Relaxed structures: Hf2ZrTiO8

The amount of N in Hf2ZrTiO8 was varied, by putting it in place of one O atom (site 6 of 8) in cells of 24 and 12 atoms. In each cell the atoms and the lattice relaxed.

N substituting for O (site 6 of 8) in Hf2ZrTiO8 (Pmm2), 6.25% N, spin-polarized, relaxed in PBE (VASP):
24
Lattice="-3.9607 0 -4.0018 -3.9607 0 4.0018 3.9607 10.4228 0" pbc="T T T"
O -1.98 3.086 -2.001
Hf -1.98 5.211 -2.001
O 0.005 5.735 -2.001
O -1.98 7.358 -2.001
Zr 0.003 7.931 -2.001
O -0.025 10.082 -2.001
O -5.941 0.356 0.046
O -1.98 0.356 -0.046
O -3.961 1.997 0
O 0 1.997 0
Hf -5.941 2.493 0.047
Hf -1.98 2.493 -0.047
O -5.941 4.679 0.006
O -1.98 4.679 -0.006
O -3.961 8.463 0
O 0 8.463 0
Ti -3.961 10.42 0
Ti 0 10.42 0
N -1.98 2.971 2.001
Hf -1.98 5.189 2.001
O -0.005 5.735 2.001
O -1.98 7.372 2.001
Zr -0.003 7.931 2.001
O 0.025 10.082 2.001

N substituting for O (site 6 of 8) in Hf2ZrTiO8 (Pmm2), 12.5% N, spin-polarized, relaxed in PBE (VASP):
12
Lattice="3.9638 0 0 0 0 -4.0325 0 10.3907 0" pbc="T T T"
N 1.982 2.999 -2.016
Hf 1.982 5.185 -2.016
O 0 5.711 -2.016
O 1.982 7.356 -2.016
Zr 0 7.92 -2.016
O 0 10.052 -2.016
O 1.982 0.342 0
O 0 1.998 0
Hf 1.982 2.49 0
O 1.982 4.673 0
O 0 8.432 0
Ti 0 10.383 0
